Computed properties of NiSb2O6 (Cmmm)

NiSb2O6 was modelled from NiTa2O6 (P42/mnm) by rearranging the Ni and Ta atoms into a pattern of space group Cmmm, then replacing Ta by Sb.

How was it computed?
Structure relaxed by r2SCAN in the program VASP. Relaxed separately: PBEsol (VASP) and the machine-learned potential SevenNet-0.

Computing times, on virtual CPUs of a shared AMD EPYC server
Method | k-points | One run
r2SCAN (VASP) | 7×7×4 | not given
r2SCAN (GPAW) | 7×7×4 | 33 min on 8 CPUs
PBEsol (VASP) | 7×7×4 | not given
v2-sregTM (VASP) | 7×7×4 | not given
HSE06 (VASP) | 4×4×2 | not given
SevenNet-0 | n/a | under 1 s on 1 CPU
PBEsol+DMFT (w2dynamics) | 8×8×4 | not given
One run is the wall time to compute the 18-atom cell from scratch, at fixed geometry with those k-points, plus any analysis of its bands, orbitals and charges, which differs between methods. DMFT's k-points and times are for primitive cells, which can have fewer atoms, and one run covers its bands and all the iterations of its loop.

r2SCAN often misses the gap of magnetic compounds like this one. Bulk NiSb2O6 was computed with parallel spins. At its relaxed geometry under PBEsol, one antiparallel start ends within 15 meV per magnetic atom, so the true order is left open.

Where are the atoms?
The crystal is orthorhombic, Cmmm (No. 65), with a = 6.481 Å, b = 6.669 Å, c = 9.378 Å. Its sites are O 8n (0, 0.194, 0.172), 8o (0.304, 0, 0.341), 4j (0, 0.192, 1/2), 4g (0.297, 0, 0); Ni 4l (0, 1/2, 0.159); Sb 4k (0, 0, 0.326), 2c (0, 1/2, 1/2), 2a (0, 0, 0).

What does the calculation predict?
Formation energy (eV/atom): r2SCAN gives −1.506, PBEsol gives −1.293
Spin moment per atom (μB): r2SCAN gives 0.22, PBEsol gives 0.24
Volume per atom (Å³): r2SCAN gives 11.26, PBEsol gives 11.33, SevenNet-0 gives 11.74
Bulk modulus (GPa): SevenNet-0 gives 154

It has no band gap in r2SCAN, and the states at the Fermi level are mainly Ni d and O p. Dynamical mean-field theory (PBEsol+DMFT in w2dynamics; U = 8.9 eV and J = 0.93 eV on Ni d; a static U of 8 eV on O p and 2 eV on Sb p) describes the paramagnet at 600 K. Such results depend on U and J, and a gap is typically 0.6 eV off. The paramagnet is an insulator, whose states are 63% Ni d just below the gap and 0% just above. It has a gap of about 1.3 eV and unscreened d moments of up to 1.9 μB.

What has been measured?
The measured band gap is 3.2 eV (Morales-Bautista et al., 2023; on samples of about this composition whose sites are disordered), while r2SCAN gives 0.00 eV. The measured ordered moment of Ni is 1.6 μB at 2 K (Ehrenberg et al., 1998; on samples of about this composition whose sites are disordered; it includes the orbital moment), while r2SCAN gives 1.69 μB.

What is known of its stability?
At 0 K, SevenNet-0 finds no imaginary vibration in a supercell of 72 atoms.